Relaxed structures: Rb3KAu2Sb2

One point defect at a time was put into Rb3KAu2Sb2: K vacancy; Rb-on-K antisite; Rb vacancy (site 3 of 3). The perfect cell has 32 atoms. Its lattice was held, and the atoms relaxed.

A neutral K vacancy in Rb3KAu2Sb2 (Pm), 32-atom cell, spin-polarized, relaxed in r2SCAN:
31
Lattice="-4.4599 6.8564 -6.5357 4.4599 6.8564 6.5357 8.668 0 -6.6447" pbc="T T T"
Rb 1.286 6.883 -10.888
Sb 4.696 6.74 -9.324
Au 5.688 5.029 -7.601
Au 5.776 8.425 -7.565
Rb 8.705 0.082 -6.583
Rb 8.705 6.774 -6.583
Rb 2.17 6.872 -6.644
Sb 6.676 10.285 -5.892
Sb 6.763 3.428 -5.81
Rb -0.894 7.054 -4.598
Rb 5.746 6.83 -4.352
K 3.392 10.285 -4.322
K 10.076 10.285 -4.299
K 3.537 3.428 -4.237
Sb 9.156 6.973 -2.789
Sb 2.373 7.091 -2.834
Rb 7.823 3.428 -2.443
Rb 0.189 10.285 -2.237
Rb 7.08 10.285 -2.111
Rb 0.58 3.428 -1.981
Au 3.632 1.575 -1.384
Au 3.632 5.282 -1.384
Au 3.539 8.713 -1.084
Au 10.148 8.684 -1.065
Au 3.539 11.857 -1.084
Au 10.236 5.288 -1.029
Rb 6.63 6.84 -0.108
Sb 4.788 3.428 0.085
Sb 4.666 10.285 0.746
Rb 3.566 6.659 1.938
Sb 6.833 6.622 3.701

A neutral K vacancy in Rb3KAu2Sb2 (Pm), 32-atom cell, spin-polarized, relaxed in PBEsol:
31
Lattice="-4.4612 6.66 -6.5089 4.4612 6.66 6.5089 8.5966 0 -6.567" pbc="T T T"
Rb 1.221 6.691 -10.746
Sb 4.609 6.522 -9.279
Au 5.645 4.887 -7.526
Au 5.711 8.126 -7.477
Rb 2.168 6.689 -6.578
Rb -4.405 6.743 -6.426
Sb 6.616 9.99 -5.836
Sb 6.722 3.33 -5.715
Rb -0.913 6.864 -4.545
K 3.356 9.99 -4.33
K 10.013 9.99 -4.279
K 3.503 3.33 -4.193
Rb 5.682 6.629 -4.237
Sb 9.071 6.798 -2.77
Sb 2.299 6.901 -2.832
Rb 7.806 3.33 -2.41
Rb 0.169 9.99 -2.216
Rb 7.018 9.99 -2.094
Rb 0.538 3.33 -1.997
Au 3.591 1.484 -1.333
Au 3.591 5.176 -1.333
Au 3.535 8.447 -1.08
Au 3.535 11.533 -1.08
Au 10.172 5.194 -0.968
Au 10.106 8.433 -1.017
Rb 6.629 6.631 -0.069
Sb 4.811 3.33 0.065
Rb 0.056 6.577 0.082
Sb 4.664 9.99 0.753
Rb 3.548 6.456 1.963
Sb 6.76 6.418 3.677

A neutral Rb-on-K antisite in Rb3KAu2Sb2 (Pm), 32-atom cell, relaxed in r2SCAN:
32
Lattice="-4.4599 6.8564 -6.5357 4.4599 6.8564 6.5357 8.668 0 -6.6447" pbc="T T T"
Sb 4.647 6.821 -9.443
Au 5.688 5.102 -7.717
Au 5.706 8.54 -7.713
Rb 2.194 6.858 -6.644
Sb 6.683 10.285 -5.963
Sb 6.69 3.428 -5.919
Rb 5.764 6.849 -4.508
Rb -0.77 6.851 -4.502
Rb 10.093 3.428 -4.349
K 10.025 10.285 -4.309
K 3.464 3.428 -4.239
K 3.49 10.285 -4.217
Sb 9.107 6.892 -2.907
Sb 2.517 6.814 -2.811
Rb 0.511 3.428 -2.093
Rb 7.162 3.428 -2.143
Rb 0.572 10.285 -2.059
Rb 7.097 10.285 -2.144
Au 10.166 5.173 -1.177
Au 10.147 8.611 -1.181
Au 3.636 1.761 -1.124
Au 3.636 5.095 -1.124
Au 3.61 8.56 -1.139
Au 3.61 12.009 -1.139
Rb 0.021 6.858 -0.055
Rb 6.654 6.855 -0.108
Sb 4.739 3.428 0.633
Sb 4.599 10.285 0.624
Rb 3.69 6.862 2.034
Rb 10.224 6.863 2.028
Sb 6.977 6.899 3.724
Rb 4.48 6.855 6.48

A neutral Rb-on-K antisite in Rb3KAu2Sb2 (Pm), 32-atom cell, relaxed in PBEsol:
32
Lattice="-4.4612 6.66 -6.5089 4.4612 6.66 6.5089 8.5966 0 -6.567" pbc="T T T"
Sb 4.556 6.62 -9.377
Au 5.627 4.951 -7.641
Au 5.647 8.283 -7.637
Rb 2.17 6.659 -6.573
Sb 6.652 9.99 -5.89
Sb 6.669 3.33 -5.838
Rb -0.792 6.656 -4.435
Rb 5.709 6.653 -4.418
Rb 10.027 3.33 -4.31
K 9.969 9.99 -4.284
K 3.445 3.33 -4.237
K 3.463 9.99 -4.216
Sb 9.017 6.7 -2.868
Sb 2.465 6.628 -2.799
Rb 0.492 3.33 -2.092
Rb 7.101 3.33 -2.118
Rb 0.544 9.99 -2.071
Rb 7.034 9.99 -2.124
Au 3.607 1.707 -1.108
Au 3.607 4.953 -1.108
Au 10.108 5.037 -1.128
Au 3.586 8.318 -1.111
Au 10.088 8.369 -1.133
Au 3.586 11.662 -1.111
Rb 6.631 6.661 -0.064
Rb 0.039 6.663 -0.035
Sb 4.731 3.33 0.656
Sb 4.613 9.99 0.659
Rb 3.669 6.664 2.074
Rb 10.17 6.667 2.091
Sb 6.926 6.692 3.71
Rb 4.5 6.657 6.473

A neutral Rb vacancy (site 3 of 3) in Rb3KAu2Sb2 (Pm), 32-atom cell, spin-polarized, relaxed in r2SCAN:
31
Lattice="-4.4599 6.8564 -6.5357 4.4599 6.8564 6.5357 8.668 0 -6.6447" pbc="T T T"
Sb 4.667 6.644 -9.571
Au 5.778 5.055 -7.751
Au 5.456 8.445 -7.806
Rb 2.299 6.861 -6.641
Sb 6.146 10.285 -6.05
Sb 6.749 3.428 -5.892
Rb 5.844 6.847 -4.615
Rb -0.678 6.914 -4.422
K 10.108 10.285 -4.361
K 3.487 3.428 -4.244
K 10.099 3.428 -4.199
K 2.988 10.285 -3.743
Sb 9.127 7.069 -3.035
Sb 2.699 6.776 -2.804
Rb 6.997 10.285 -2.253
Rb 7.035 3.428 -2.094
Rb 0.602 3.428 -1.934
Au 9.916 5.268 -1.271
Au 10.238 8.658 -1.215
Au 3.742 1.778 -1.1
Au 3.742 5.079 -1.1
Au 3.685 8.49 -1.019
Au 3.685 12.079 -1.019
Rb 0.067 7.361 -0.292
Rb 0.067 13.209 -0.292
Rb 6.759 6.851 -0.105
Sb 4.636 3.428 0.745
Sb 4.652 10.285 0.68
Rb 10.304 6.865 1.921
Rb 3.781 6.799 2.114
Sb 7.159 6.937 3.732

A neutral Rb vacancy (site 3 of 3) in Rb3KAu2Sb2 (Pm), 32-atom cell, spin-polarized, relaxed in PBEsol:
31
Lattice="-4.4612 6.66 -6.5089 4.4612 6.66 6.5089 8.5966 0 -6.567" pbc="T T T"
Sb 4.567 6.454 -9.514
Au 5.7 4.919 -7.676
Au 5.426 8.17 -7.719
Rb 2.279 6.676 -6.564
Sb 6.106 9.99 -5.963
Sb 6.725 3.33 -5.832
Rb 5.767 6.654 -4.508
Rb -0.706 6.727 -4.355
K 3.47 3.33 -4.263
K 10.063 9.99 -4.326
K 10.045 3.33 -4.182
K 2.968 9.99 -3.702
Sb 9.029 6.866 -3.005
Sb 2.617 6.55 -2.794
Rb 6.947 9.99 -2.236
Rb 7.006 3.33 -2.078
Rb 0.58 3.33 -1.96
Au 9.887 5.15 -1.21
Au 10.161 8.401 -1.167
Au 3.723 1.742 -1.081
Au 3.723 4.918 -1.081
Au 3.661 8.191 -0.997
Au 3.661 11.789 -0.997
Rb 0.071 7.118 -0.261
Rb 0.071 12.862 -0.261
Rb 6.74 6.644 -0.055
Sb 4.646 9.99 0.662
Sb 4.677 3.33 0.774
Rb 10.229 6.666 2.001
Rb 3.755 6.593 2.154
Sb 7.079 6.77 3.715
